Relaxed structures: MoIr

A uniaxial stress strained MoIr along [001]. Positive strain is tensile. The atoms and the rest of the lattice relaxed, so that the only stress is the imposed one.

MoIr (Pnma), -1% uniaxial strain along [001], relaxed in r2SCAN (VASP):
{"group": "Pnma", "cell": {"a": 9.643, "b": 4.439, "c": 5.512}, "sites": [["Ir", "4c", 0.0814, 0.25, 0.7456], ["Ir", "4c", 0.1681, 0.75, 0.0049], ["Mo", "4c", 0.0796, 0.25, 0.2509], ["Mo", "4c", 0.1673, 0.75, 0.5041]]}

MoIr (Pnma), -1% uniaxial strain along [001], relaxed in PBEsol (VASP):
{"group": "Pnma", "cell": {"a": 9.586, "b": 4.415, "c": 5.48}, "sites": [["Ir", "4c", 0.0816, 0.25, 0.7459], ["Ir", "4c", 0.168, 0.75, 0.0045], ["Mo", "4c", 0.08, 0.25, 0.2504], ["Mo", "4c", 0.1674, 0.75, 0.5038]]}

MoIr (Pnma), -2% uniaxial strain along [001], relaxed in r2SCAN (VASP):
{"group": "Pnma", "cell": {"a": 9.674, "b": 4.451, "c": 5.457}, "sites": [["Ir", "4c", 0.0809, 0.25, 0.7462], ["Ir", "4c", 0.1687, 0.75, 0.0053], ["Mo", "4c", 0.0789, 0.25, 0.2513], ["Mo", "4c", 0.1679, 0.75, 0.5047]]}

MoIr (Pnma), -2% uniaxial strain along [001], relaxed in PBEsol (VASP):
{"group": "Pnma", "cell": {"a": 9.616, "b": 4.427, "c": 5.424}, "sites": [["Ir", "4c", 0.0811, 0.25, 0.7465], ["Ir", "4c", 0.1685, 0.75, 0.0048], ["Mo", "4c", 0.0793, 0.25, 0.2508], ["Mo", "4c", 0.1679, 0.75, 0.5043]]}

MoIr (Pnma), -3% uniaxial strain along [001], relaxed in r2SCAN (VASP):
{"group": "Pnma", "cell": {"a": 9.707, "b": 4.464, "c": 5.401}, "sites": [["Ir", "4c", 0.0804, 0.25, 0.7471], ["Ir", "4c", 0.1693, 0.75, 0.0057], ["Mo", "4c", 0.078, 0.25, 0.2519], ["Mo", "4c", 0.1686, 0.75, 0.5055]]}

MoIr (Pnma), -3% uniaxial strain along [001], relaxed in PBEsol (VASP):
{"group": "Pnma", "cell": {"a": 9.648, "b": 4.439, "c": 5.369}, "sites": [["Ir", "4c", 0.0806, 0.25, 0.7472], ["Ir", "4c", 0.1691, 0.75, 0.0052], ["Mo", "4c", 0.0785, 0.25, 0.2513], ["Mo", "4c", 0.1686, 0.75, 0.505]]}

MoIr (Pnma), -3% uniaxial strain along [001], other dimensions held, relaxed in r2SCAN (VASP):
{"group": "Pnma", "cell": {"a": 9.615, "b": 4.427, "c": 5.401}, "sites": [["Ir", "4c", 0.0809, 0.25, 0.7468], ["Ir", "4c", 0.1688, 0.75, 0.0052], ["Mo", "4c", 0.0788, 0.25, 0.2515], ["Mo", "4c", 0.1682, 0.75, 0.5048]]}

MoIr (Pnma), -3% uniaxial strain along [001], other dimensions held, relaxed in PBEsol (VASP):
{"group": "Pnma", "cell": {"a": 9.558, "b": 4.404, "c": 5.369}, "sites": [["Ir", "4c", 0.081, 0.25, 0.747], ["Ir", "4c", 0.1687, 0.75, 0.0048], ["Mo", "4c", 0.0792, 0.25, 0.251], ["Mo", "4c", 0.1682, 0.75, 0.5044]]}
